Relaxed structures: WRuN

The amount of C in WRuN was varied, by putting it in place of one N atom in cells of 24 and 12 atoms. In each cell the atoms and the lattice relaxed.

WRuN (P4/nmm), relaxed in PBE (Quantum ESPRESSO):
{"group": "P4/nmm", "origin": 2, "cell": {"a": 2.829, "c": 8.766}, "sites": [["N", "2c", 0.25, 0.25, 0.4143], ["Ru", "2c", 0.25, 0.25, 0.1025], ["W", "2c", 0.25, 0.25, 0.6691]]}

WRuN (P4/nmm), relaxed in revTPSS (VASP):
{"group": "P4/nmm", "origin": 2, "cell": {"a": 2.806, "c": 8.669}, "sites": [["N", "2c", 0.25, 0.25, 0.4146], ["Ru", "2c", 0.25, 0.25, 0.1026], ["W", "2c", 0.25, 0.25, 0.6713]]}

C substituting for N in WRuN (P4/nmm), 12.5% C, relaxed in PBE (Quantum ESPRESSO):
{"group": "I4mm", "cell": {"a": 5.674, "c": 17.563}, "sites": [["C", "2a", 0, 0, 0.4219], ["N", "2a", 0, 0, 0.9646], ["N", "4b", 0, 0.5, 0.4576], ["N", "8c", 0.2419, 0.2419, 0.5435], ["Ru", "2a", 0, 0, 0.3032], ["Ru", "2a", 0, 0, 0.8025], ["Ru", "4b", 0, 0.5, 0.302], ["Ru", "8c", 0.2468, 0.2468, 0.2012], ["W", "2a", 0, 0, 0.0861], ["W", "2a", 0, 0, 0.5891], ["W", "4b", 0, 0.5, 0.0856], ["W", "8c", 0.2444, 0.2444, 0.9159]]}

C substituting for N in WRuN (P4/nmm), 12.5% C, relaxed in PBEsol (VASP):
{"group": "I4mm", "cell": {"a": 5.619, "c": 17.318}, "sites": [["C", "2a", 0, 0, 0.4235], ["N", "2a", 0, 0, 0.9647], ["N", "4b", 0, 0.5, 0.4578], ["N", "8c", 0.243, 0.243, 0.5433], ["Ru", "2a", 0, 0, 0.3031], ["Ru", "2a", 0, 0, 0.8021], ["Ru", "4b", 0, 0.5, 0.3018], ["Ru", "8c", 0.2472, 0.2472, 0.2012], ["W", "2a", 0, 0, 0.0867], ["W", "2a", 0, 0, 0.5885], ["W", "4b", 0, 0.5, 0.086], ["W", "8c", 0.2439, 0.2439, 0.9155]]}

C substituting for N in WRuN (P4/nmm), 12.5% C, relaxed in revTPSS (VASP):
{"group": "I4mm", "cell": {"a": 5.63, "c": 17.348}, "sites": [["C", "2a", 0, 0, 0.4249], ["N", "2a", 0, 0, 0.9641], ["N", "4b", 0, 0.5, 0.4577], ["N", "8c", 0.2431, 0.2431, 0.5433], ["Ru", "2a", 0, 0, 0.3038], ["Ru", "2a", 0, 0, 0.802], ["Ru", "4b", 0, 0.5, 0.3021], ["Ru", "8c", 0.247, 0.247, 0.2009], ["W", "2a", 0, 0, 0.087], ["W", "2a", 0, 0, 0.5891], ["W", "4b", 0, 0.5, 0.0868], ["W", "8c", 0.2442, 0.2442, 0.9148]]}

C substituting for N in WRuN (P4/nmm), 25% C, relaxed in PBE (Quantum ESPRESSO):
12
Lattice="-2.8656 2.8656 0 -2.8656 -2.8656 0 2.8656 0 8.6349" pbc="T T T"
Ru -2.866 1.433 0.904
Ru -2.866 -1.433 0.999
W -4.298 0 2.872
W -1.433 0 2.872
C -2.866 -1.433 3.216
N -2.866 1.433 3.586
N -1.433 0 5.093
N 1.433 0 5.093
W 0 -1.433 5.819
W 0 1.433 5.779
Ru -1.433 0 7.789
Ru 1.433 0 7.789

C substituting for N in WRuN (P4/nmm), 25% C, relaxed in PBEsol (VASP):
12
Lattice="-2.8367 2.8367 0 -2.8367 -2.8367 0 2.8367 0 8.5214" pbc="T T T"
Ru -2.837 1.418 0.886
Ru -2.837 -1.418 0.976
W -4.255 0 2.824
W -1.418 0 2.824
C -2.837 -1.418 3.217
N -2.837 1.418 3.535
N -1.418 0 5.022
N 1.418 0 5.022
W 0 -1.418 5.745
W 0 1.418 5.706
Ru -1.418 0 7.685
Ru 1.418 0 7.685

C substituting for N in WRuN (P4/nmm), 25% C, relaxed in revTPSS (VASP):
12
Lattice="-2.8344 2.8344 0 -2.8344 -2.8344 0 2.8344 0 8.5785" pbc="T T T"
Ru -2.834 1.417 0.899
Ru -2.834 -1.417 0.975
W -4.252 0 2.825
W -1.417 0 2.825
C -2.834 -1.417 3.266
N -2.834 1.417 3.551
N -1.417 0 5.044
N 1.417 0 5.044
W 0 -1.417 5.794
W 0 1.417 5.773
Ru -1.417 0 7.736
Ru 1.417 0 7.736
